Relaxed structures from a DFT study of Cr on In's site in InP (F-43m)

They can include metastable forms and reference structures, such as a clean host or a free molecule. Learned potentials proposed many of the starting structures, and made any amorphous part.

A periodic cell (CrIn26P27, charge +3), relaxed in r2SCAN+rVV10:
54
Lattice="-8.8286 0 8.8286 0 8.8286 8.8286 -8.8286 8.8286 0" pbc="T T T"
In -5.886 5.898 0.048
In -2.971 2.981 0.065
In -2.946 0.038 2.947
In -8.787 5.898 2.939
In -5.881 8.804 2.946
In -5.878 2.957 2.952
In -0.055 2.972 2.959
In -2.96 5.887 2.962
P -4.41 4.397 4.419
P -7.361 7.364 4.425
P -10.28 10.269 4.427
In -5.879 0.039 5.881
In -8.768 2.978 5.861
In -2.946 2.95 5.88
In -11.763 5.9 5.894
In -5.871 5.885 5.864
In -0.044 5.898 5.887
In -8.817 8.822 5.917
In -2.965 8.797 5.866
In -5.906 11.776 5.902
P -7.368 4.436 7.371
P -10.299 7.355 7.357
P -4.431 7.364 7.364
P -13.226 10.268 7.376
P -7.357 10.296 7.358
P -10.283 13.219 7.373
In -5.87 2.969 8.771
In -8.827 5.926 8.83
In -2.945 5.895 8.78
In -11.736 8.822 8.839
In -5.919 8.825 8.822
In -8.826 11.742 8.832
Cr -8.824 17.625 8.832
P -16.392 10.121 10.088
P -10.15 16.339 10.138
P -10.286 4.437 10.29
P -13.226 7.364 10.298
P -7.354 7.356 10.304
P -10.298 10.297 10.302
P -4.428 10.271 10.288
P -13.243 13.244 10.304
P -7.366 13.219 10.291
In -8.835 8.825 11.74
In -5.892 5.897 11.763
In -11.757 11.776 11.751
P -10.292 7.366 13.231
P -13.246 10.341 13.24
P -7.369 10.271 13.232
P -16.179 13.246 13.245
P -10.312 13.244 13.241
P -13.242 16.177 13.243
P -13.245 13.245 16.175
P -16.337 16.34 16.345
P -10.08 10.103 16.415

A periodic cell (CrIn26P27, charge +3, atomic moments summing to 2 μB), relaxed in r2SCAN+rVV10:
54
Lattice="-8.8286 0 8.8286 0 8.8286 8.8286 -8.8286 8.8286 0" pbc="T T T"
In -2.917 2.935 0.031
In -5.893 5.905 0.017
In -2.937 0.015 2.933
In -0.026 2.934 2.922
In -8.815 5.907 2.932
In -5.88 2.966 2.951
P -4.413 4.424 4.416
P -7.363 7.357 4.415
P -10.306 10.291 4.417
In -5.893 0.015 5.894
In -8.802 2.933 5.911
In -2.949 2.961 5.877
In -11.771 5.89 5.885
In -5.885 5.908 5.881
In -0.018 5.903 5.895
In -8.836 8.853 5.887
P -13.236 10.292 7.35
P -7.358 4.427 7.358
P -10.303 7.341 7.354
P -4.418 7.358 7.361
P -7.359 10.281 7.361
P -10.298 13.225 7.358
In -5.908 2.934 8.797
In -8.827 5.915 8.83
In -2.937 5.902 8.806
In -11.767 8.853 8.819
In -5.889 8.853 8.838
In -8.829 11.786 8.828
Cr -8.823 17.61 8.836
P -16.322 10.182 10.159
P -10.201 16.287 10.19
P -10.296 4.427 10.302
P -7.351 7.343 10.306
P -13.239 7.357 10.296
P -10.296 10.281 10.299
P -4.42 10.294 10.309
P -13.246 13.221 10.291
P -7.359 13.226 10.299
In -14.738 8.847 11.745
In -11.774 5.908 11.775
In -5.886 5.887 11.772
In -8.82 8.852 11.77
In -11.768 11.788 11.768
P -10.294 7.357 13.242
P -13.239 10.288 13.245
P -7.35 10.293 13.241
P -16.191 13.221 13.241
P -10.292 13.219 13.249
P -13.243 16.172 13.243
In -11.743 8.843 14.743
In -14.717 11.787 14.717
P -13.237 13.218 16.195
P -10.155 10.172 16.336
P -16.289 16.288 16.291

A periodic cell (CrIn26P27, charge -3), relaxed in r2SCAN+rVV10:
54
Lattice="-8.8286 0 8.8286 0 8.8286 8.8286 -8.8286 8.8286 0" pbc="T T T"
P -4.401 4.412 4.406
P -7.338 7.355 4.405
P -10.301 10.292 4.383
In -5.882 5.887 5.893
In -8.818 8.844 5.859
In -11.761 11.758 5.879
P -13.257 10.289 7.338
P -7.349 10.317 7.349
P -10.306 13.257 7.336
P -7.347 4.383 7.355
P -10.292 7.362 7.35
P -4.392 7.354 7.352
Cr -8.847 0.153 8.796
In -8.821 5.871 8.816
In -11.784 8.843 8.826
In -5.861 8.846 8.816
In -8.822 11.818 8.824
In -14.749 11.698 8.883
In -11.667 14.812 8.886
P -9.982 16.399 10.017
P -16.305 10.082 10.165
P -10.284 4.382 10.288
P -13.241 7.356 10.305
P -7.35 7.362 10.289
P -10.296 10.314 10.298
P -4.377 10.291 10.298
P -13.238 13.265 10.266
P -7.333 13.252 10.314
In -11.64 17.55 11.644
In -14.729 8.877 11.748
In -17.584 11.699 11.717
In -8.87 14.805 11.689
In -11.746 5.886 11.751
In -8.825 8.843 11.782
In -11.783 11.807 11.775
In -5.872 11.753 11.763
In -14.685 14.723 11.785
P -10.289 7.35 13.248
P -13.235 10.314 13.241
P -16.201 13.264 13.232
P -10.288 13.274 13.228
P -13.241 16.256 13.229
P -7.337 10.29 13.258
In -11.745 8.862 14.72
In -8.87 11.734 14.72
In -14.698 11.81 14.693
In -11.794 14.733 14.681
In -17.584 14.809 14.802
In -14.828 17.549 14.829
P -13.246 13.276 16.192
P -10.199 10.156 16.256
P -16.458 16.399 16.485
In -11.739 11.73 17.588
In -14.791 14.807 17.608

A periodic cell (CrIn26P27, charge -3, atomic moments summing to 2 μB), relaxed in r2SCAN+rVV10:
54
Lattice="-8.8286 0 8.8286 0 8.8286 8.8286 -8.8286 8.8286 0" pbc="T T T"
P -4.41 4.404 4.417
P -7.363 7.343 4.393
P -10.297 10.292 4.366
In -5.877 5.912 5.89
In -8.829 8.843 5.855
In -11.797 11.707 5.871
In -8.809 14.719 5.953
P -10.318 7.371 7.345
P -10.326 13.188 7.332
P -7.357 4.421 7.357
P -4.37 7.343 7.371
P -13.311 10.284 7.356
P -7.342 10.289 7.354
Cr -8.828 0.104 8.824
In -8.832 5.911 8.825
In -11.816 8.842 8.826
In -5.839 8.845 8.833
In -8.825 11.775 8.829
In -5.969 14.726 8.796
In -14.741 11.769 8.882
In -11.681 14.731 8.865
P -10.003 16.236 10.028
P -16.284 10.253 10.229
P -10.303 4.423 10.302
P -13.288 7.348 10.29
P -7.341 7.371 10.309
P -10.311 10.292 10.304
P -4.343 10.281 10.31
P -7.327 13.188 10.33
P -13.239 13.269 10.311
In -11.603 17.506 11.633
In -14.774 8.88 11.731
In -8.851 14.727 11.705
In -11.783 5.916 11.767
In -8.83 8.842 11.8
In -5.858 11.707 11.791
In -17.614 11.781 11.761
In -11.794 11.777 11.792
In -14.667 14.753 11.815
P -13.242 10.273 13.247
P -16.165 13.272 13.25
P -10.321 13.272 13.232
P -13.243 16.307 13.241
P -10.293 7.342 13.272
P -7.355 10.283 13.294
In -14.69 11.78 14.7
In -8.874 11.78 14.717
In -11.82 14.751 14.667
In -11.718 8.881 14.761
In -14.867 17.505 14.856
P -13.245 13.27 16.176
P -10.208 10.259 16.257
P -16.469 16.223 16.446
In -11.75 11.769 17.607

A periodic cell (CrIn26P27, charge -3, atomic moments summing to 3.1 μB), relaxed in r2SCAN+rVV10:
54
Lattice="-8.8286 0 8.8286 0 8.8286 8.8286 -8.8286 8.8286 0" pbc="T T T"
P -4.418 4.425 4.409
P -7.362 7.361 4.389
P -10.299 10.312 4.406
In -2.94 2.963 5.889
In -5.903 5.906 5.883
In -8.822 8.833 5.875
P -7.356 4.392 7.346
P -4.399 7.348 7.356
P -10.3 7.358 7.357
P -13.25 10.312 7.362
P -7.358 10.308 7.355
P -10.298 13.265 7.36
In -8.834 5.864 8.822
In -11.78 8.832 8.838
In -5.878 8.83 8.82
In -8.822 11.789 8.837
Cr -8.821 17.63 8.828
In -14.756 11.746 8.881
In -11.737 14.759 8.883
P -16.269 10.231 10.214
P -10.245 16.266 10.243
P -10.309 4.391 10.301
P -7.359 7.346 10.298
P -13.263 7.359 10.3
P -10.301 10.306 10.303
P -4.408 10.299 10.301
P -13.236 13.236 10.299
P -7.357 13.273 10.301
In -14.757 8.89 11.726
In -17.605 11.744 11.73
In -8.883 14.757 11.737
In -11.746 17.624 11.746
In -11.767 5.905 11.759
In -8.833 8.831 11.784
In -11.777 11.768 11.8
In -5.898 11.783 11.76
In -14.711 14.702 11.776
P -13.241 10.272 13.246
P -16.189 13.237 13.249
P -10.289 13.24 13.246
P -13.238 16.179 13.245
P -10.298 7.349 13.263
P -7.355 10.3 13.254
In -14.69 11.769 14.706
In -11.768 14.694 14.719
In -14.735 17.625 14.74
In -11.727 8.882 14.76
In -8.888 11.726 14.752
In -17.601 14.759 14.753
P -13.24 13.237 16.198
P -16.23 16.26 16.239
P -10.212 10.211 16.274
In -11.734 11.726 17.6
In -14.743 14.754 17.609

A periodic cell (CrIn26P27, charge -2, atomic moments summing to 3.7 μB), relaxed in r2SCAN+rVV10:
54
Lattice="-8.8286 0 8.8286 0 8.8286 8.8286 -8.8286 8.8286 0" pbc="T T T"
In -5.893 2.96 2.935
P -4.414 4.427 4.415
P -7.363 7.362 4.393
P -10.308 10.306 4.405
In -2.937 2.96 5.891
In -5.891 5.916 5.886
In -8.831 8.835 5.87
P -7.349 4.411 7.35
P -13.251 10.307 7.348
P -10.302 7.354 7.355
P -4.395 7.359 7.362
P -7.354 10.301 7.356
P -10.297 13.264 7.36
In -8.829 5.874 8.828
In -11.788 8.835 8.825
In -5.87 8.834 8.831
In -8.829 11.789 8.829
Cr -8.823 17.597 8.838
In -14.76 11.733 8.869
In -11.739 14.751 8.882
P -16.292 10.217 10.192
P -10.246 16.26 10.243
P -10.306 4.41 10.309
P -13.262 7.362 10.294
P -7.355 7.354 10.303
P -10.302 10.3 10.303
P -4.405 10.305 10.31
P -13.252 13.23 10.291
P -7.36 13.265 10.296
In -14.769 8.897 11.716
In -17.614 11.733 11.726
In -8.885 14.752 11.737
In -11.746 17.619 11.746
In -11.771 5.915 11.768
In -8.827 8.834 11.787
In -11.787 11.781 11.789
In -14.71 14.699 11.776
P -13.239 10.277 13.245
P -16.194 13.231 13.235
P -13.242 16.177 13.244
P -10.294 7.359 13.263
P -7.347 10.305 13.252
P -10.286 13.228 13.255
In -14.696 11.781 14.699
In -11.776 14.695 14.709
In -17.602 14.753 14.748
In -14.74 17.619 14.739
In -11.715 8.895 14.771
In -8.872 11.727 14.764
P -13.23 13.228 16.199
P -16.242 16.262 16.243
P -10.185 10.205 16.301
In -11.721 11.728 17.615
In -14.748 14.753 17.6

A periodic cell (CrIn63P64, charge +1, atomic moments summing to 2 μB), relaxed in r2SCAN+rVV10:
128
Lattice="-11.7714 0 11.7714 0 11.7714 11.7714 -11.7714 11.7714 0" pbc="T T T"
In -2.919 2.919 0.022
In -5.884 5.885 0.008
In -8.856 8.857 0.009
In -2.921 0.015 2.92
In -5.888 2.949 2.947
In -0.02 2.92 2.92
In -8.827 5.89 2.945
In -2.947 5.891 2.947
In -5.885 8.829 2.945
In -11.764 8.857 2.915
In -8.855 11.76 2.915
P -4.414 4.415 4.414
P -7.357 7.36 4.414
P -10.306 10.304 4.412
P -13.239 13.235 4.417
In -5.886 0.006 5.886
In -8.825 2.949 5.884
In -2.946 2.949 5.886
In -11.765 5.885 5.887
In -5.886 5.89 5.885
In -0.006 5.886 5.885
In -14.71 8.829 5.889
In -8.826 8.83 5.885
In -2.946 8.83 5.885
In -11.77 11.77 5.897
In -5.885 11.768 5.886
In -8.831 14.711 5.885
P -7.357 4.415 7.357
P -10.302 7.362 7.359
P -4.414 7.36 7.357
P -13.243 10.299 7.359
P -7.361 10.302 7.36
P -16.183 13.24 7.358
P -10.299 13.245 7.359
P -13.242 16.184 7.36
In -5.883 2.949 8.823
In -14.709 5.882 8.834
In -8.825 5.891 8.823
In -2.945 5.89 8.825
In -17.652 8.829 8.833
In -11.77 8.833 8.832
In -5.887 8.829 8.825
In -14.71 11.773 8.831
In -8.833 11.773 8.832
In -11.772 14.713 8.832
In -5.884 14.71 8.832
In -8.83 17.654 8.831
In -8.851 0.014 8.851
In -11.751 2.918 8.853
In -0.009 8.857 8.856
In -2.915 11.759 8.857
P -10.303 4.419 10.303
P -13.243 7.359 10.299
P -7.36 7.361 10.302
P -16.181 10.299 10.299
P -10.301 10.302 10.301
P -4.415 10.304 10.306
P -19.123 13.235 10.302
P -13.241 13.242 10.301
P -7.36 13.245 10.299
P -16.181 16.184 10.3
P -10.299 16.184 10.299
P -13.236 19.13 10.305
In -8.85 2.921 11.749
Cr -11.769 0.026 11.775
In -11.771 5.9 11.771
In -5.886 5.886 11.763
In -14.709 8.833 11.772
In -8.833 8.833 11.771
In -2.916 8.857 11.76
In -17.644 11.77 11.772
In -11.771 11.773 11.771
In -5.899 11.771 11.77
In -14.71 14.712 11.77
In -8.832 14.713 11.773
In -11.771 17.647 11.772
P -22.187 13.139 13.124
P -13.124 22.204 13.12
P -13.238 4.419 13.239
P -16.182 7.361 13.241
P -10.299 7.359 13.244
P -19.128 10.304 13.237
P -13.241 10.302 13.242
P -7.36 10.299 13.244
P -16.182 13.245 13.243
P -10.301 13.242 13.242
P -4.419 13.235 13.24
P -19.146 16.165 13.237
P -13.243 16.183 13.244
P -7.361 16.184 13.243
P -16.167 19.145 13.239
P -10.306 19.13 13.237
In -8.833 5.883 14.709
In -11.772 8.833 14.71
In -5.889 8.829 14.71
In -14.71 11.773 14.71
In -8.832 11.773 14.711
In -17.657 14.71 14.711
In -11.77 14.712 14.711
In -14.712 17.654 14.712
P -13.24 7.361 16.184
P -16.182 10.303 16.182
P -10.299 10.299 16.183
P -19.148 13.238 16.166
P -13.243 13.245 16.183
P -7.359 13.239 16.184
P -22.076 16.165 16.167
P -16.187 16.182 16.187
P -10.3 16.184 16.182
P -19.129 19.123 16.184
P -13.24 19.145 16.167
P -16.169 22.069 16.169
In -11.772 11.771 17.645
In -8.832 8.829 17.653
In -14.711 14.71 17.659
In -17.657 17.657 17.657
P -13.237 10.304 19.13
P -16.165 13.237 19.15
P -10.302 13.235 19.126
P -19.126 16.182 19.128
P -13.237 16.163 19.148
P -22.073 19.145 19.148
P -16.183 19.123 19.131
P -19.145 22.069 19.146
P -16.166 16.163 22.078
P -19.146 19.145 22.075
P -13.123 13.134 22.194
P -22.192 22.204 22.194

A periodic cell (CrIn63P64, atomic moments summing to 2.6 μB), relaxed in r2SCAN+rVV10:
128
Lattice="-11.7714 0 11.7714 0 11.7714 11.7714 -11.7714 11.7714 0" pbc="T T T"
In -2.904 0.007 2.904
In -8.832 5.897 2.939
In -2.933 5.864 2.933
In -5.878 8.82 2.944
In -11.768 8.882 2.914
In -11.755 14.663 2.912
In -8.808 11.771 2.964
P -4.412 4.406 4.413
P -7.353 7.352 4.418
P -10.287 10.297 4.426
P -13.236 13.236 4.417
In -5.886 0.002 5.885
In -11.776 5.891 5.884
In -5.884 5.88 5.886
In -14.707 8.835 5.885
In -8.826 8.82 5.893
In -2.942 8.822 5.881
In -11.763 11.768 5.89
In -5.886 11.767 5.884
In -14.707 14.716 5.886
In -8.826 14.717 5.891
P -7.356 4.406 7.357
P -10.298 7.346 7.365
P -4.414 7.353 7.355
P -13.237 10.3 7.364
P -7.356 10.295 7.359
P -16.183 13.243 7.359
P -10.299 13.244 7.362
P -13.239 16.19 7.36
In -14.716 5.887 8.827
In -8.836 5.864 8.836
In -2.937 5.898 8.833
In -17.659 8.836 8.836
In -11.77 8.824 8.832
In -5.889 8.822 8.828
In -14.71 11.774 8.832
In -8.827 11.772 8.828
In -17.657 14.715 8.834
In -11.769 14.72 8.832
In -8.836 17.674 8.836
In -8.868 0.008 8.865
P -10.309 4.381 10.305
P -13.239 7.348 10.303
P -7.364 7.347 10.298
P -16.178 10.3 10.305
P -10.299 10.299 10.299
P -4.419 10.302 10.288
P -19.126 13.236 10.306
P -13.239 13.245 10.302
P -7.36 13.245 10.299
P -16.182 16.19 10.301
P -10.303 16.193 10.305
P -13.239 19.147 10.301
Cr -11.775 0.074 11.767
In -17.657 5.89 11.767
In -11.772 5.869 11.77
In -5.887 5.889 11.775
In -14.71 8.824 11.772
In -8.832 8.825 11.769
In -20.631 8.883 11.776
In -2.905 8.889 11.768
In -17.654 11.768 11.778
In -11.771 11.771 11.771
In -5.888 11.77 11.763
In -20.634 14.662 11.786
In -14.71 14.72 11.772
In -8.83 14.72 11.77
In -11.77 17.676 11.772
P -13.115 22.192 13.131
P -13.235 4.38 13.234
P -16.176 7.346 13.244
P -10.304 7.349 13.237
P -13.243 10.299 13.242
P -7.363 10.302 13.236
P -22.114 13.088 13.202
P -16.181 13.244 13.242
P -10.302 13.246 13.24
P -4.413 13.237 13.235
P -19.145 16.165 13.238
P -13.238 16.193 13.239
P -7.359 16.19 13.241
P -10.3 19.145 13.244
P -16.164 19.156 13.228
P -19.117 10.298 13.256
In -8.83 5.884 14.711
In -11.773 8.825 14.709
In -5.885 8.836 14.705
In -14.714 11.772 14.714
In -8.831 11.776 14.71
In -17.652 14.716 14.715
In -11.772 14.72 14.711
In -5.884 14.716 14.707
In -14.706 17.674 14.705
P -13.243 7.347 16.177
P -16.183 10.295 16.185
P -10.304 10.301 16.178
P -13.243 13.245 16.181
P -7.357 13.244 16.183
P -19.118 13.251 16.196
P -22.073 16.165 16.17
P -16.181 16.201 16.177
P -10.301 16.19 16.183
P -19.128 19.133 16.183
P -13.231 19.154 16.167
P -16.166 22.079 16.166
In -14.717 14.72 17.649
In -11.766 5.89 17.655
In -8.836 8.836 17.655
In -11.778 11.77 17.652
In -8.834 14.716 17.656
In -17.657 17.663 17.656
P -13.253 10.302 19.121
P -10.307 13.238 19.126
P -16.198 13.254 19.114
P -19.135 16.201 19.134
P -13.243 16.173 19.137
P -16.188 19.136 19.128
P -22.083 19.156 19.149
P -19.149 22.079 19.148
In -11.772 8.888 20.634
In -14.733 11.781 20.577
In -17.662 14.719 20.597
In -11.794 14.672 20.62
P -13.203 13.109 22.104
P -16.174 16.171 22.072
P -19.148 19.154 22.084
P -22.184 22.191 22.195
In -14.688 14.668 23.519

A periodic cell (CrIn63P64, charge +1, atomic moments summing to 1.9 μB), relaxed in r2SCAN+rVV10:
128
Lattice="-11.7714 0 11.7714 0 11.7714 11.7714 -11.7714 11.7714 0" pbc="T T T"
In -2.92 2.921 0.017
In -5.885 5.887 0.002
In -8.846 8.848 0.019
In -2.923 0.018 2.924
In -5.889 2.949 2.948
In -0.016 2.921 2.92
In -8.825 5.886 2.946
In -2.946 5.891 2.947
In -11.752 8.848 2.925
In -5.883 8.828 2.946
In -8.85 11.755 2.921
P -4.415 4.418 4.415
P -7.358 7.361 4.413
P -10.304 10.307 4.419
P -13.24 13.242 4.419
In -5.885 0.002 5.886
In -8.824 2.948 5.883
In -2.947 2.948 5.888
In -11.769 5.887 5.886
In -5.885 5.89 5.886
In -0.001 5.887 5.885
In -14.712 8.831 5.885
In -8.825 8.828 5.888
In -2.945 8.828 5.884
In -11.773 11.773 5.897
In -5.886 11.772 5.885
In -8.832 14.713 5.886
P -7.356 4.417 7.356
P -10.302 7.36 7.356
P -4.413 7.362 7.358
P -13.244 10.299 7.359
P -7.357 10.306 7.357
P -16.184 13.242 7.357
P -10.3 13.245 7.36
P -13.24 16.188 7.358
In -8.847 0.019 8.848
In -5.882 2.949 8.824
In -14.711 5.886 8.832
In -8.824 5.89 8.825
In -2.946 5.886 8.825
In -17.657 8.831 8.83
In -11.771 8.832 8.83
In -5.888 8.828 8.826
In -0.018 8.848 8.847
In -14.712 11.772 8.83
In -8.831 11.773 8.831
In -2.922 11.755 8.85
In -11.772 14.713 8.831
In -5.886 14.713 8.833
In -8.831 17.659 8.832
In -11.754 2.922 8.85
P -10.302 4.421 10.303
P -13.243 7.361 10.299
P -7.356 7.36 10.303
P -16.183 10.299 10.297
P -10.301 10.301 10.3
P -4.419 10.306 10.304
P -19.122 13.243 10.302
P -13.242 13.243 10.3
P -7.36 13.245 10.3
P -16.184 16.188 10.303
P -10.299 16.184 10.299
P -13.239 19.125 10.303
In -8.85 2.921 11.755
In -11.771 5.898 11.771
In -5.886 5.887 11.77
In -14.711 8.832 11.771
In -8.83 8.832 11.772
In -2.924 8.848 11.753
In -17.644 11.774 11.769
In -11.771 11.773 11.771
In -5.897 11.773 11.774
In -14.711 14.714 11.77
In -8.831 14.713 11.772
In -11.771 17.647 11.771
Cr -11.773 23.517 11.769
P -22.196 13.113 13.118
P -13.129 22.18 13.13
P -13.24 4.422 13.24
P -16.186 7.36 13.24
P -10.298 7.361 13.244
P -19.123 10.307 13.238
P -13.241 10.302 13.242
P -7.359 10.299 13.245
P -16.182 13.245 13.242
P -10.3 13.243 13.243
P -4.42 13.242 13.241
P -19.146 16.169 13.239
P -13.243 16.185 13.243
P -7.358 16.188 13.24
P -16.169 19.146 13.239
P -10.303 19.125 13.239
In -8.83 5.886 14.712
In -11.77 8.832 14.712
In -5.885 8.831 14.713
In -14.711 11.773 14.711
In -8.83 11.772 14.713
In -17.656 14.713 14.711
In -11.771 14.713 14.712
In -14.711 17.659 14.711
P -13.24 7.361 16.186
P -16.185 10.307 16.186
P -10.297 10.299 16.184
P -19.146 13.242 16.168
P -13.242 13.245 16.183
P -7.358 13.241 16.185
P -22.075 16.169 16.168
P -16.184 16.187 16.185
P -10.303 16.188 16.185
P -19.127 19.129 16.187
P -13.239 19.146 16.169
P -16.169 22.076 16.169
In -11.769 11.773 17.645
In -8.829 8.831 17.658
In -14.71 14.713 17.657
In -17.656 17.656 17.657
P -13.238 10.306 19.124
P -16.168 13.242 19.146
P -10.302 13.242 19.123
P -19.129 16.187 19.13
P -13.239 16.17 19.146
P -22.074 19.146 19.145
P -16.186 19.128 19.128
P -19.145 22.076 19.145
P -16.168 16.169 22.076
P -19.145 19.146 22.075
P -13.12 13.116 22.193
P -22.185 22.181 22.185

A periodic cell (CrIn63P64, charge -1, atomic moments summing to 3.2 μB), relaxed in r2SCAN+rVV10:
128
Lattice="-11.7714 0 11.7714 0 11.7714 11.7714 -11.7714 11.7714 0" pbc="T T T"
In -5.897 8.834 2.937
P -4.412 4.41 4.411
P -7.358 7.352 4.414
P -10.295 10.298 4.404
P -13.231 13.246 4.397
In -5.887 5.88 5.885
In -8.83 8.833 5.879
In -2.943 8.833 5.89
In -11.767 11.771 5.87
In -14.711 14.7 5.873
P -13.243 16.175 7.348
P -7.361 4.41 7.359
P -10.301 7.358 7.355
P -4.416 7.352 7.356
P -13.243 10.305 7.351
P -7.352 10.299 7.356
P -16.191 13.239 7.355
P -10.297 13.241 7.352
In -14.719 5.893 8.826
In -8.832 5.885 8.833
In -11.773 8.833 8.824
In -5.875 8.834 8.833
In -14.718 11.77 8.827
In -8.824 11.774 8.825
In -17.677 14.697 8.835
In -11.769 14.712 8.824
In -14.72 17.642 8.825
In -11.761 20.609 8.852
P -10.304 4.414 10.302
P -13.244 7.365 10.3
P -7.353 7.358 10.302
P -16.194 10.305 10.302
P -10.298 10.302 10.299
P -4.395 10.299 10.297
P -19.158 13.241 10.312
P -13.244 13.241 10.299
P -7.349 13.241 10.299
P -16.198 16.175 10.3
P -10.297 16.182 10.297
P -13.249 19.108 10.29
Cr -11.763 0.02 11.765
In -11.772 5.888 11.772
In -14.721 8.833 11.77
In -8.823 8.833 11.773
In -17.679 11.77 11.776
In -11.772 11.771 11.772
In -5.865 11.771 11.767
In -20.651 14.689 11.811
In -14.72 14.711 11.773
In -8.824 14.712 11.769
In -17.656 17.658 11.778
In -11.772 17.655 11.771
In -14.664 20.626 11.782
In -8.869 20.616 11.757
P -13.112 22.118 13.136
P -13.241 4.418 13.244
P -16.19 7.359 13.242
P -10.298 7.365 13.244
P -19.148 10.297 13.245
P -13.245 10.302 13.245
P -7.348 10.305 13.242
P -22.151 13.183 13.203
P -16.194 13.241 13.243
P -10.299 13.241 13.243
P -4.388 13.242 13.231
P -19.139 16.183 13.24
P -13.247 16.182 13.245
P -7.347 16.175 13.242
P -16.17 19.142 13.232
P -10.293 19.108 13.25
In -14.638 23.52 14.646
In -14.712 5.886 14.71
In -8.824 5.894 14.718
In -11.771 8.833 14.719
In -20.634 11.807 14.685
In -14.72 11.773 14.718
In -8.826 11.769 14.716
In -23.509 14.711 14.691
In -17.665 14.718 14.716
In -11.775 14.711 14.717
In -5.869 14.698 14.707
In -8.825 17.642 14.717
In -14.716 17.663 14.715
In -17.643 20.606 14.713
In -11.778 20.615 14.683
P -13.243 7.358 16.187
P -16.192 10.299 16.187
P -10.301 10.305 16.192
P -19.132 13.242 16.183
P -13.245 13.241 16.191
P -7.352 13.238 16.188
P -22.066 16.195 16.188
P -16.188 16.189 16.186
P -10.301 16.175 16.194
P -19.124 19.143 16.188
P -13.237 19.136 16.178
P -16.157 22.091 16.158
In -14.714 20.606 17.646
In -17.657 11.781 17.657
In -11.777 11.769 17.674
In -20.595 14.72 17.654
In -14.718 14.718 17.663
In -8.833 14.699 17.67
In -23.54 17.659 17.659
In -17.657 17.665 17.658
In -11.776 17.658 17.656
In -20.601 20.605 17.669
In -17.658 23.529 17.658
P -13.248 10.294 19.139
P -16.181 13.241 19.133
P -10.312 13.244 19.148
P -19.125 16.189 19.13
P -13.245 16.19 19.133
P -22.075 19.13 19.132
P -16.189 19.143 19.128
P -19.158 22.09 19.157
In -14.677 11.807 20.629
In -17.649 14.719 20.599
In -11.808 14.699 20.634
In -20.598 17.663 20.6
In -17.671 20.606 20.602
In -20.679 23.514 20.67
P -13.181 13.184 22.131
P -16.18 16.189 22.073
P -19.137 19.135 22.079
P -22.193 22.094 22.174
In -14.673 14.7 23.507
In -17.659 17.658 23.538

A periodic cell (CrIn63P64, atomic moments summing to 2.6 μB), relaxed in r2SCAN+rVV10:
128
Lattice="-11.7714 0 11.7714 0 11.7714 11.7714 -11.7714 11.7714 0" pbc="T T T"
In -8.825 5.886 2.944
In -2.929 5.856 2.933
In -5.872 8.81 2.946
In -11.759 8.879 2.911
In -14.672 11.771 2.903
In -11.75 14.66 2.915
In -8.806 11.762 2.965
P -4.41 4.404 4.413
P -7.351 7.349 4.42
P -10.285 10.295 4.434
P -13.234 13.235 4.418
In -5.885 0.002 5.886
In -5.883 5.873 5.887
In -14.713 8.835 5.878
In -8.824 8.81 5.9
In -2.938 8.813 5.879
In -11.764 11.767 5.895
In -5.889 11.76 5.881
In -14.709 14.709 5.887
In -11.766 17.661 5.893
P -7.357 4.403 7.359
P -10.3 7.34 7.369
P -4.415 7.351 7.355
P -13.24 10.296 7.361
P -7.355 10.293 7.363
P -16.181 13.239 7.361
P -10.296 13.249 7.361
P -13.24 16.187 7.359
In -8.836 5.855 8.841
In -2.938 5.891 8.831
In -17.665 8.834 8.829
In -11.77 8.821 8.833
In -5.889 8.813 8.833
In -14.709 11.768 8.833
In -8.828 11.77 8.829
In -17.656 14.709 8.834
In -11.767 14.719 8.832
In -8.869 0.001 8.87
P -10.311 4.377 10.309
P -13.241 7.347 10.301
P -7.365 7.342 10.303
P -16.182 10.296 10.301
P -10.3 10.298 10.3
P -4.422 10.303 10.29
P -19.124 13.235 10.307
P -13.24 13.247 10.301
P -7.36 13.249 10.296
P -16.183 16.188 10.301
P -10.299 16.197 10.3
P -13.24 19.141 10.302
Cr -11.803 0.115 11.747
In -11.771 5.868 11.77
In -14.71 8.821 11.771
In -8.832 8.822 11.771
In -20.635 8.882 11.782
In -2.895 8.891 11.768
In -17.648 11.767 11.779
In -11.77 11.771 11.771
In -5.892 11.769 11.765
In -20.628 14.659 11.792
In -14.71 14.719 11.774
In -8.83 14.72 11.769
In -17.649 17.661 11.775
In -11.769 17.669 11.773
In -5.895 17.666 11.769
P -13.101 22.195 13.129
P -13.232 4.377 13.23
P -16.173 7.341 13.242
P -10.301 7.346 13.239
P -13.241 10.298 13.241
P -7.36 10.296 13.239
P -22.111 13.09 13.202
P -16.181 13.249 13.245
P -10.3 13.247 13.24
P -4.413 13.236 13.234
P -19.14 16.173 13.235
P -13.242 16.197 13.243
P -7.354 16.185 13.242
P -10.295 19.136 13.247
P -16.161 19.165 13.226
P -19.11 10.295 13.257
In -11.77 8.822 14.709
In -5.878 8.834 14.712
In -14.712 11.77 14.713
In -8.831 11.769 14.709
In -17.653 14.723 14.714
In -11.772 14.72 14.71
In -5.882 14.707 14.711
In -20.598 17.651 14.714
In -14.709 17.681 14.707
P -13.238 7.343 16.176
P -16.179 10.294 16.185
P -10.301 10.296 16.181
P -13.245 13.249 16.18
P -7.359 13.239 16.181
P -19.119 13.255 16.193
P -22.077 16.175 16.173
P -16.183 16.207 16.176
P -10.299 16.186 16.185
P -19.13 19.137 16.182
P -13.229 19.16 16.165
P -16.166 22.086 16.165
In -11.777 11.769 17.647
In -14.716 14.725 17.647
In -11.771 17.665 17.647
In -8.829 8.834 17.664
In -20.599 14.723 17.66
In -8.83 14.707 17.657
In -17.658 17.667 17.655
P -13.252 10.302 19.118
P -10.308 13.237 19.125
P -16.207 13.26 19.106
P -19.136 16.207 19.131
P -13.243 16.187 19.126
P -16.187 19.14 19.127
P -19.149 22.086 19.148
P -22.087 19.166 19.152
In -11.775 8.892 20.647
In -14.747 11.774 20.565
In -17.665 14.725 20.596
In -11.794 14.681 20.607
In -20.605 17.681 20.604
In -14.718 17.657 20.595
P -13.234 13.146 22.076
P -16.187 16.187 22.07
P -19.151 19.162 22.085
P -22.191 22.201 22.214
In -14.704 14.681 23.517
